Relaxed structures: Cr3C2

A uniaxial stress strained Cr3C2 along [010]. Positive strain is tensile. The atoms and the rest of the lattice relaxed, so that the only stress is the imposed one.

Cr3C2 (Cmcm), relaxed in HSE12:
{"group": "Cmcm", "cell": {"a": 2.763, "b": 9.133, "c": 6.731}, "sites": [["C", "4a", 0, 0, 0], ["C", "4c", 0, 0.2539, 0.25], ["Cr", "4c", 0, 0.1007, 0.75], ["Cr", "8f", 0, 0.3572, 0.5679]]}

Cr3C2 (Cmcm), -1.2% uniaxial strain along [010], relaxed in r2SCAN:
{"group": "Cmcm", "cell": {"a": 2.819, "b": 9.061, "c": 6.866}, "sites": [["C", "4a", 0, 0, 0], ["C", "4c", 0, 0.2565, 0.25], ["Cr", "4c", 0, 0.0985, 0.75], ["Cr", "8f", 0, 0.3571, 0.5711]]}

Cr3C2 (Cmcm), -1.2% uniaxial strain along [010], relaxed in PBEsol:
{"group": "Cmcm", "cell": {"a": 2.797, "b": 9.002, "c": 6.858}, "sites": [["C", "4a", 0, 0, 0], ["C", "4c", 0, 0.2537, 0.25], ["Cr", "4c", 0, 0.0983, 0.75], ["Cr", "8f", 0, 0.3569, 0.5705]]}

Cr3C2 (Cmcm), -1.2% uniaxial strain along [010], relaxed in HSE06:
{"group": "Cmcm", "cell": {"a": 2.779, "b": 9.033, "c": 6.786}, "sites": [["C", "4a", 0, 0, 0], ["C", "4c", 0, 0.2541, 0.25], ["Cr", "4c", 0, 0.0993, 0.75], ["Cr", "8f", 0, 0.357, 0.569]]}

Cr3C2 (Cmcm), -1.2% uniaxial strain along [010], relaxed in HSE12:
{"group": "Cmcm", "cell": {"a": 2.77, "b": 9.023, "c": 6.756}, "sites": [["C", "4a", 0, 0, 0], ["C", "4c", 0, 0.2539, 0.25], ["Cr", "4c", 0, 0.0996, 0.75], ["Cr", "8f", 0, 0.357, 0.5682]]}

Cr3C2 (Cmcm), +1.2% uniaxial strain along [010], relaxed in r2SCAN:
{"group": "Cmcm", "cell": {"a": 2.804, "b": 9.282, "c": 6.812}, "sites": [["C", "4a", 0, 0, 0], ["C", "4c", 0, 0.2562, 0.25], ["Cr", "4c", 0, 0.1004, 0.75], ["Cr", "8f", 0, 0.3572, 0.5703]]}

Cr3C2 (Cmcm), +1.2% uniaxial strain along [010], relaxed in PBEsol:
{"group": "Cmcm", "cell": {"a": 2.782, "b": 9.22, "c": 6.803}, "sites": [["C", "4a", 0, 0, 0], ["C", "4c", 0, 0.2538, 0.25], ["Cr", "4c", 0, 0.1, 0.75], ["Cr", "8f", 0, 0.3568, 0.5699]]}

Cr3C2 (Cmcm), +1.2% uniaxial strain along [010], relaxed in HSE06:
{"group": "Cmcm", "cell": {"a": 2.765, "b": 9.252, "c": 6.736}, "sites": [["C", "4a", 0, 0, 0], ["C", "4c", 0, 0.254, 0.25], ["Cr", "4c", 0, 0.1014, 0.75], ["Cr", "8f", 0, 0.3573, 0.5683]]}

Cr3C2 (Cmcm), +1.2% uniaxial strain along [010], relaxed in HSE12:
{"group": "Cmcm", "cell": {"a": 2.757, "b": 9.243, "c": 6.706}, "sites": [["C", "4a", 0, 0, 0], ["C", "4c", 0, 0.2537, 0.25], ["Cr", "4c", 0, 0.1019, 0.75], ["Cr", "8f", 0, 0.3575, 0.5674]]}

Cr3C2 (Cmcm), +2.4% uniaxial strain along [010], relaxed in r2SCAN:
{"group": "Cmcm", "cell": {"a": 2.797, "b": 9.392, "c": 6.787}, "sites": [["C", "4a", 0, 0, 0], ["C", "4c", 0, 0.256, 0.25], ["Cr", "4c", 0, 0.1013, 0.75], ["Cr", "8f", 0, 0.3573, 0.5699]]}

Cr3C2 (Cmcm), +2.4% uniaxial strain along [010], relaxed in PBEsol:
{"group": "Cmcm", "cell": {"a": 2.774, "b": 9.33, "c": 6.778}, "sites": [["C", "4a", 0, 0, 0], ["C", "4c", 0, 0.2538, 0.25], ["Cr", "4c", 0, 0.1009, 0.75], ["Cr", "8f", 0, 0.3568, 0.5696]]}

Cr3C2 (Cmcm), +2.4% uniaxial strain along [010], relaxed in HSE06:
{"group": "Cmcm", "cell": {"a": 2.759, "b": 9.362, "c": 6.712}, "sites": [["C", "4a", 0, 0, 0], ["C", "4c", 0, 0.2538, 0.25], ["Cr", "4c", 0, 0.1026, 0.75], ["Cr", "8f", 0, 0.3576, 0.5679]]}

Cr3C2 (Cmcm), +2.4% uniaxial strain along [010], relaxed in HSE12:
{"group": "Cmcm", "cell": {"a": 2.751, "b": 9.352, "c": 6.682}, "sites": [["C", "4a", 0, 0, 0], ["C", "4c", 0, 0.2535, 0.25], ["Cr", "4c", 0, 0.1032, 0.75], ["Cr", "8f", 0, 0.3578, 0.5669]]}

Cr3C2 (Cmcm), +2.4% uniaxial strain along [010], other dimensions held, relaxed in r2SCAN:
{"group": "Cmcm", "cell": {"a": 2.812, "b": 9.392, "c": 6.837}, "sites": [["C", "4a", 0, 0, 0], ["C", "4c", 0, 0.2562, 0.25], ["Cr", "4c", 0, 0.1016, 0.75], ["Cr", "8f", 0, 0.3576, 0.57]]}

Cr3C2 (Cmcm), +2.4% uniaxial strain along [010], other dimensions held, relaxed in PBEsol:
{"group": "Cmcm", "cell": {"a": 2.79, "b": 9.33, "c": 6.829}, "sites": [["C", "4a", 0, 0, 0], ["C", "4c", 0, 0.2539, 0.25], ["Cr", "4c", 0, 0.1011, 0.75], ["Cr", "8f", 0, 0.3571, 0.5697]]}

Cr3C2 (Cmcm), +2.4% uniaxial strain along [010], other dimensions held, relaxed in HSE06:
{"group": "Cmcm", "cell": {"a": 2.772, "b": 9.362, "c": 6.76}, "sites": [["C", "4a", 0, 0, 0], ["C", "4c", 0, 0.2539, 0.25], ["Cr", "4c", 0, 0.1027, 0.75], ["Cr", "8f", 0, 0.3578, 0.568]]}

Cr3C2 (Cmcm), +2.4% uniaxial strain along [010], other dimensions held, relaxed in HSE12:
{"group": "Cmcm", "cell": {"a": 2.763, "b": 9.352, "c": 6.731}, "sites": [["C", "4a", 0, 0, 0], ["C", "4c", 0, 0.2536, 0.25], ["Cr", "4c", 0, 0.1034, 0.75], ["Cr", "8f", 0, 0.3581, 0.5669]]}
